Relaxed structures: PdSb

Films of PdSb with (10-10) faces were cut to different thicknesses. Each has the bulk's composition, and bare surfaces. The in-plane lattice was held at the bulk's, and all atoms relaxed.

The (10-10) surface of PdSb (P63/mmc), 3.6 Å film, relaxed in PBE (VASP):
4
Lattice="4.1372 0 0 0 5.6908 0 0 0 15.3886" pbc="T T F"
Sb 0 1.423 6.729
Pd 2.069 0 7.694
Pd 2.069 2.845 7.694
Sb 0 4.268 8.66

The (10-10) surface of PdSb (P63/mmc), 7.2 Å film, relaxed in PBE (VASP):
8
Lattice="4.1372 0 0 0 5.6908 0 0 0 18.9715" pbc="T T F"
Sb 0 1.423 6.668
Pd 2.069 0.027 7.806
Pd 2.069 2.818 7.806
Sb 0 4.268 8.739
Sb 2.069 1.423 10.232
Pd 0 2.873 11.165
Pd 0 5.664 11.165
Sb 2.069 4.268 12.303

The (10-10) surface of PdSb (P63/mmc), 10.7 Å film, relaxed in PBE (VASP):
12
Lattice="4.1372 0 0 0 5.6908 0 0 0 22.5544" pbc="T T F"
Sb 0 1.423 6.71
Pd 2.069 0.026 7.834
Pd 2.069 2.82 7.834
Sb 0 4.268 8.808
Sb 2.069 1.423 10.164
Pd 0 0 11.277
Pd 0 2.845 11.277
Sb 2.069 4.268 12.39
Sb 0 1.423 13.747
Pd 2.069 2.871 14.721
Pd 2.069 5.665 14.721
Sb 0 4.268 15.845

The (10-10) surface of PdSb (P63/mmc), 14.3 Å film, relaxed in PBE (VASP):
16
Lattice="4.1372 0 0 0 5.6908 0 0 0 26.1373" pbc="T T F"
Sb 0 1.423 6.69
Pd 2.069 0.021 7.832
Pd 2.069 2.824 7.832
Sb 0 4.268 8.822
Sb 2.069 1.423 10.156
Pd 0 2.854 11.296
Pd 0 5.682 11.296
Sb 2.069 4.268 12.471
Sb 0 1.423 13.666
Pd 2.069 0.009 14.841
Pd 2.069 2.837 14.841
Sb 0 4.268 15.981
Sb 2.069 1.423 17.315
Pd 0 2.866 18.305
Pd 0 5.67 18.305
Sb 2.069 4.268 19.447
